Relaxed structures: Ba4Bi2O

One point defect at a time was put into Ba4Bi2O: Bi vacancy (8-fold site); Li interstitial; Cu interstitial. The perfect cell has 28 atoms. Its lattice was held, and the atoms relaxed.

Ba4Bi2O (P21/m), relaxed in r2SCAN:
{"group": "P2_1/m", "cell": {"a": 7.427, "b": 7.738, "c": 10.455, "beta": 110.69}, "sites": [["Ba", "2e", 0.1774, 0.75, 0.0499], ["Ba", "2e", 0.2699, 0.25, 0.3495], ["Ba", "4f", 0.2431, 0.5055, 0.7326], ["Bi", "2e", 0.2175, 0.75, 0.4161], ["Bi", "2e", 0.3392, 0.25, 0.039], ["O", "2e", 0.0817, 0.75, 0.7902]]}

Ba4Bi2O (P21/m), relaxed in PBEsol:
{"group": "P2_1/m", "cell": {"a": 7.265, "b": 7.604, "c": 10.283, "beta": 109.97}, "sites": [["Ba", "2e", 0.1788, 0.75, 0.0492], ["Ba", "2e", 0.268, 0.25, 0.3498], ["Ba", "4f", 0.2475, 0.5034, 0.73], ["Bi", "2e", 0.2194, 0.75, 0.4137], ["Bi", "2e", 0.3412, 0.25, 0.0381], ["O", "2e", 0.084, 0.75, 0.7887]]}

Ba4Bi2O (P21/m), relaxed in r2SCAN+D3(BJ):
{"group": "P2_1/m", "cell": {"a": 7.318, "b": 7.663, "c": 10.369, "beta": 109.83}, "sites": [["Ba", "2e", 0.1796, 0.75, 0.0488], ["Ba", "2e", 0.2667, 0.25, 0.3504], ["Ba", "4f", 0.2483, 0.503, 0.7306], ["Bi", "2e", 0.2206, 0.75, 0.414], ["Bi", "2e", 0.3387, 0.25, 0.0387], ["O", "2e", 0.0854, 0.75, 0.788]]}

A neutral Bi vacancy (8-fold site) in Ba4Bi2O (P21/m), 28-atom cell, spin-polarized, relaxed in r2SCAN:
27
Lattice="3.665 0 -9.8065 7.4269 -7.7381 -0.0515 -7.4269 -7.7381 0.0515" pbc="T T T"
Bi 1.324 -5.804 -9.435
Bi 8.722 -5.804 -9.44
Ba 2.523 -9.623 -9.322
Ba 2.523 -1.984 -9.322
O 5.086 -5.804 -7.764
O -2.351 -5.804 -7.749
Ba -0.998 -7.712 -7.193
Ba 6.513 -7.699 -7.199
Ba -0.998 -3.895 -7.193
Ba -0.914 -11.646 -7.148
Ba 3.031 -5.804 -6.36
Ba 2.999 -13.542 -6.34
Bi 3.585 -9.633 -5.751
Bi 3.585 -1.974 -5.751
Bi 0.069 -13.542 -4.063
Ba 0.692 -9.784 -3.405
Ba 0.692 -1.823 -3.405
Ba 4.529 -11.534 -2.654
Ba -2.897 -7.811 -2.603
Ba 4.623 -7.751 -2.634
Ba 4.623 -3.856 -2.634
O 6.051 -9.724 -2.108
O -1.376 -9.621 -2.057
Ba 1.096 -13.542 -0.509
Ba 1.214 -5.804 -0.477
Bi 2.364 -9.674 -0.386
Bi -5.063 -9.672 -0.335

A neutral Bi vacancy (8-fold site) in Ba4Bi2O (P21/m), 28-atom cell, spin-polarized, relaxed in PBEsol:
27
Lattice="3.6342 0 -9.7093 7.2641 -7.6042 -0.0884 -7.2641 -7.6042 0.0884" pbc="T T T"
Bi 8.559 -5.703 -9.379
Bi 1.315 -5.703 -9.337
Ba 2.517 -9.479 -9.214
Ba 2.517 -1.927 -9.214
O 5.003 -5.703 -7.709
O -2.238 -5.703 -7.606
Ba -0.877 -7.602 -7.103
Ba 6.433 -7.577 -7.129
Ba -0.877 -3.804 -7.103
Ba -0.832 -11.433 -7.04
Ba 2.969 -13.307 -6.296
Ba 2.996 -5.703 -6.319
Bi 3.532 -9.482 -5.699
Bi 3.532 -1.924 -5.699
Bi 0.097 -13.307 -4.001
Ba 0.677 -9.618 -3.386
Ba 0.677 -1.788 -3.386
Ba 4.413 -11.336 -2.648
Ba -2.852 -7.675 -2.56
Ba 4.517 -7.607 -2.645
Ba 4.517 -3.8 -2.645
O 5.909 -9.539 -2.105
O -1.355 -9.471 -2.017
Ba 1.09 -13.307 -0.503
Ba 1.163 -5.703 -0.479
Bi 2.329 -9.495 -0.394
Bi -4.935 -9.516 -0.305

A neutral Bi vacancy (8-fold site) in Ba4Bi2O (P21/m), 28-atom cell, spin-polarized, relaxed in r2SCAN+D3(BJ):
27
Lattice="3.6706 0 -9.8031 7.3173 -7.6629 -0.0966 -7.3173 -7.6629 0.0966" pbc="T T T"
Bi 8.658 -5.747 -9.475
Bi 1.354 -5.747 -9.422
Ba 2.523 -9.522 -9.32
Ba 2.523 -1.972 -9.32
O 5.084 -5.747 -7.765
O -2.233 -5.747 -7.687
Ba 6.504 -7.638 -7.207
Ba -0.814 -11.519 -7.11
Ba -0.894 -7.653 -7.134
Ba -0.894 -3.841 -7.134
Ba 3.04 -5.747 -6.362
Ba 3.015 -13.41 -6.338
Bi 3.532 -9.534 -5.775
Bi 3.532 -1.96 -5.775
Bi 0.136 -13.41 -4.03
Ba 0.682 -9.632 -3.408
Ba 0.682 -1.863 -3.408
Ba 4.417 -11.448 -2.694
Ba 4.562 -7.664 -2.672
Ba 4.562 -3.831 -2.672
Ba -2.9 -7.709 -2.597
O 5.944 -9.654 -2.157
O -1.373 -9.503 -2.061
Ba 1.11 -13.41 -0.498
Ba 1.204 -5.747 -0.488
Bi 2.329 -9.574 -0.392
Bi -4.988 -9.583 -0.296

A neutral Li interstitial in Ba4Bi2O (P21/m), 28-atom cell, relaxed in r2SCAN:
29
Lattice="3.665 0 -9.8065 7.4269 -7.7381 -0.0515 -7.4269 -7.7381 0.0515" pbc="T T T"
Bi 8.709 -5.767 -9.395
Ba 2.356 -9.977 -9.324
Bi 1.396 -5.755 -9.281
Ba 2.503 -1.862 -9.249
Li 3.855 -7.493 -8.071
O 4.938 -5.995 -7.71
O -2.365 -5.758 -7.688
Ba 6.394 -11.548 -7.188
Ba 6.331 -3.952 -7.171
Ba -0.893 -7.631 -7.094
Ba 6.684 -7.626 -7.027
Ba 3.02 -13.501 -6.289
Ba 2.87 -5.465 -6.122
Bi 3.55 -9.451 -5.768
Bi 3.572 -1.826 -5.681
Bi 0.077 -13.419 -4
Bi -0.087 -5.673 -4.028
Ba 0.659 -9.587 -3.377
Ba 0.655 -1.89 -3.349
Ba 4.595 -3.795 -2.686
Ba 4.528 -11.48 -2.552
Ba 4.614 -7.69 -2.613
Ba -2.815 -7.713 -2.489
O -1.442 -9.664 -2.028
O 5.98 -9.607 -2.03
Ba 1.19 -5.651 -0.555
Ba 1.114 -13.568 -0.445
Bi -5.082 -9.648 -0.273
Bi 2.257 -9.477 -0.283

A neutral Li interstitial in Ba4Bi2O (P21/m), 28-atom cell, relaxed in PBEsol:
29
Lattice="3.6342 0 -9.7093 7.2641 -7.6042 -0.0884 -7.2641 -7.6042 0.0884" pbc="T T T"
Bi 8.547 -5.681 -9.334
Ba 2.338 -9.831 -9.234
Bi 1.395 -5.658 -9.19
Ba 2.475 -1.819 -9.157
Li 3.828 -7.4 -8.04
O 4.893 -5.885 -7.638
O -2.251 -5.656 -7.57
Ba 6.339 -11.333 -7.11
Ba 6.263 -3.863 -7.098
Ba -0.796 -7.517 -6.981
Ba 6.613 -7.504 -6.943
Ba 3 -13.255 -6.228
Ba 2.869 -5.388 -6.081
Bi 3.483 -9.301 -5.729
Bi 3.491 -1.783 -5.65
Bi -0.031 -5.581 -3.959
Bi 0.109 -13.174 -3.929
Ba 0.65 -9.421 -3.333
Ba 0.639 -1.848 -3.316
Ba 4.457 -3.744 -2.701
Ba 4.4 -11.295 -2.563
Ba 4.482 -7.539 -2.63
Ba -2.773 -7.565 -2.465
O -1.424 -9.503 -2.007
O 5.832 -9.435 -2.046
Ba 1.175 -5.533 -0.541
Ba 1.109 -13.338 -0.433
Bi 2.222 -9.301 -0.275
Bi -4.96 -9.472 -0.24

A neutral Li interstitial in Ba4Bi2O (P21/m), 28-atom cell, relaxed in r2SCAN+D3(BJ):
29
Lattice="3.6706 0 -9.8031 7.3173 -7.6629 -0.0966 -7.3173 -7.6629 0.0966" pbc="T T T"
Bi 8.635 -5.719 -9.425
Ba 2.363 -9.883 -9.323
Bi 1.429 -5.705 -9.27
Ba 2.498 -1.838 -9.25
Li 3.855 -7.43 -8.089
O 4.939 -5.94 -7.705
O -2.252 -5.699 -7.634
Ba 6.389 -11.42 -7.187
Ba 6.315 -3.895 -7.174
Ba -0.797 -7.58 -7.05
Ba 6.674 -7.573 -7.027
Ba 3.035 -13.353 -6.286
Ba 2.894 -5.421 -6.126
Bi 3.505 -9.369 -5.79
Bi 3.518 -1.799 -5.706
Bi 0.126 -13.283 -3.97
Bi -0.021 -5.626 -3.996
Ba 0.651 -9.491 -3.376
Ba 0.641 -1.862 -3.352
Ba 4.517 -7.597 -2.655
Ba 4.501 -3.775 -2.721
Ba 4.436 -11.388 -2.592
Ba -2.794 -7.62 -2.484
O 5.869 -9.512 -2.08
O -1.438 -9.572 -2.03
Ba 1.192 -5.588 -0.548
Ba 1.124 -13.434 -0.437
Bi 2.227 -9.389 -0.289
Bi -5.012 -9.548 -0.241

A neutral Cu interstitial in Ba4Bi2O (P21/m), 28-atom cell, relaxed in r2SCAN:
29
Lattice="3.665 0 -9.8065 7.4269 -7.7381 -0.0515 -7.4269 -7.7381 0.0515" pbc="T T T"
Bi 1.297 -5.828 -9.468
Bi 8.705 -5.757 -9.478
Ba 2.513 -9.719 -9.351
Ba 2.474 -1.946 -9.321
O 5.101 -5.901 -7.828
O -2.382 -5.795 -7.708
Ba 6.608 -7.732 -7.266
Ba -1.01 -7.701 -7.201
Ba -0.894 -3.91 -7.179
Ba 6.368 -3.929 -7.216
Ba 3.03 -6.252 -6.519
Ba 2.944 -13.402 -6.399
Bi 3.668 -9.755 -5.748
Bi 3.415 -1.944 -5.724
Cu 1.817 -3.869 -4.915
Bi -0.024 -13.445 -4.095
Bi 0.211 -5.791 -4.122
Ba 0.691 -9.795 -3.446
Ba 0.6 -1.474 -3.33
Ba 4.689 -11.537 -2.681
Ba 4.534 -3.818 -2.666
Ba -2.791 -7.767 -2.596
Ba 4.454 -7.731 -2.631
O -1.411 -9.667 -2.087
O 5.958 -9.565 -2.07
Ba 1.12 -13.479 -0.495
Ba 1.159 -5.78 -0.527
Bi 2.356 -9.706 -0.419
Bi -5.092 -9.641 -0.329

A neutral Cu interstitial in Ba4Bi2O (P21/m), 28-atom cell, relaxed in PBEsol:
29
Lattice="3.6342 0 -9.7093 7.2641 -7.6042 -0.0884 -7.2641 -7.6042 0.0884" pbc="T T T"
Bi 1.298 -5.722 -9.359
Bi 8.547 -5.662 -9.415
Ba 2.499 -9.549 -9.252
Ba 2.46 -1.914 -9.229
O 5.049 -5.797 -7.749
O -2.281 -5.702 -7.6
Ba 6.539 -7.617 -7.193
Ba -0.912 -7.585 -7.091
Ba -0.817 -3.828 -7.081
Ba 6.309 -3.845 -7.147
Ba 3.012 -6.14 -6.445
Ba 2.923 -13.187 -6.333
Bi 3.597 -9.594 -5.717
Bi 3.38 -1.878 -5.694
Cu 1.806 -3.794 -4.881
Bi 0.23 -5.705 -4.054
Bi 0.01 -13.209 -4.029
Ba 0.678 -9.615 -3.415
Ba 0.59 -1.46 -3.304
Ba 4.555 -11.353 -2.688
Ba 4.417 -3.765 -2.67
Ba -2.751 -7.612 -2.567
Ba 4.33 -7.581 -2.643
O -1.382 -9.496 -2.06
O 5.818 -9.402 -2.086
Ba 1.102 -13.254 -0.496
Ba 1.143 -5.681 -0.518
Bi 2.319 -9.533 -0.422
Bi -4.959 -9.475 -0.3

A neutral Cu interstitial in Ba4Bi2O (P21/m), 28-atom cell, relaxed in r2SCAN+D3(BJ):
29
Lattice="3.6706 0 -9.8031 7.3173 -7.6629 -0.0966 -7.3173 -7.6629 0.0966" pbc="T T T"
Bi 8.637 -5.71 -9.507
Bi 1.336 -5.763 -9.447
Ba 2.519 -9.62 -9.344
Ba 2.48 -1.932 -9.32
O 5.106 -5.839 -7.82
O -2.279 -5.753 -7.661
Ba 6.595 -7.679 -7.269
Ba -0.904 -7.646 -7.157
Ba -0.823 -3.855 -7.152
Ba 6.368 -3.872 -7.221
Ba 3.052 -6.18 -6.507
Ba 2.958 -13.297 -6.391
Bi 3.615 -9.666 -5.773
Bi 3.401 -1.9 -5.751
Cu 1.821 -3.819 -4.932
Bi 0.022 -13.313 -4.068
Bi 0.25 -5.739 -4.092
Ba 0.679 -9.683 -3.452
Ba 0.587 -1.477 -3.334
Ba 4.588 -11.443 -2.717
Ba 4.362 -7.637 -2.669
Ba 4.458 -3.797 -2.692
Ba -2.773 -7.668 -2.586
O -1.401 -9.563 -2.084
O 5.851 -9.477 -2.117
Ba 1.119 -13.362 -0.498
Ba 1.159 -5.723 -0.52
Bi 2.318 -9.605 -0.432
Bi -5.013 -9.55 -0.297
